Relaxed structures: TaNb2N3

The amount of W in TaNb2N3 was varied, by putting it in place of one Ta atom in cells of 54 and 30 atoms. In each cell the atoms and the lattice relaxed.

W substituting for Ta in TaNb2N3 (Amm2), 11.1% W, relaxed in PBE:
{"group": "Amm2", "cell": {"a": 8.656, "b": 8.864, "c": 15.359}, "sites": [["N", "2b", 0.5, 0, 0.1128], ["N", "2b", 0.5, 0, 0.4445], ["N", "2b", 0.5, 0, 0.7764], ["N", "4c", 0.1646, 0, 0.1131], ["N", "4c", 0.166, 0, 0.7761], ["N", "4c", 0.1664, 0, 0.4444], ["N", "4e", 0.5, 0.1661, 0.2763], ["N", "4e", 0.5, 0.1667, 0.9445], ["N", "4e", 0.5, 0.1667, 0.6124], ["N", "8f", 0.1647, 0.1655, 0.2761], ["N", "8f", 0.166, 0.1672, 0.9447], ["N", "8f", 0.1663, 0.1668, 0.6124], ["Nb", "2a", 0, 0, 0.5556], ["Nb", "2a", 0, 0, 0.8892], ["Nb", "4c", 0.3331, 0, 0.8892], ["Nb", "4c", 0.3333, 0, 0.5556], ["Nb", "4d", 0, 0.1661, 0.0559], ["Nb", "4d", 0, 0.1664, 0.3887], ["Nb", "8f", 0.3332, 0.1669, 0.0557], ["Nb", "8f", 0.3332, 0.1664, 0.3893], ["Ta", "4c", 0.333, 0, 0.2219], ["Ta", "4d", 0, 0.1675, 0.7219], ["Ta", "8f", 0.3333, 0.1667, 0.7217], ["W", "2a", 0, 0, 0.2217]]}

W substituting for Ta in TaNb2N3 (Amm2), 20% W, relaxed in PBE:
30
Lattice="5.7649 2.9533 0 2.8824 -5.9065 0 -2.8824 -1.4766 -7.6746" pbc="T T T"
N 0.012 -5.899 -6.796
N 2.87 -5.9 -6.794
N 0.013 -2.96 -6.794
N 2.87 -2.961 -6.796
N 2.882 0 -6.793
W 1.441 -4.43 -5.961
Ta 4.32 -4.43 -5.961
Ta -1.441 -1.469 -5.962
Ta 1.441 -1.484 -5.962
Ta 4.327 -1.477 -5.961
N 2.867 -4.43 -4.294
N 5.761 -4.428 -4.286
N 0 -1.477 -4.284
N 2.886 -1.479 -4.286
N 5.781 -1.477 -4.294
Nb 1.441 -5.9 -3.417
Nb 1.441 -2.959 -3.417
Nb 4.324 -2.953 -3.412
Nb 1.441 -0.004 -3.413
Nb 4.324 0.004 -3.413
N 2.883 -5.903 -1.709
N 2.881 -2.953 -1.709
N 5.767 -2.954 -1.709
N 2.882 0 -1.704
N 5.764 -0.003 -1.709
Nb 4.324 -4.428 -0.851
Nb 1.441 -1.477 -0.858
Nb 4.323 -1.479 -0.851
Nb 7.206 -1.477 -0.864
Nb 4.324 1.477 -0.858
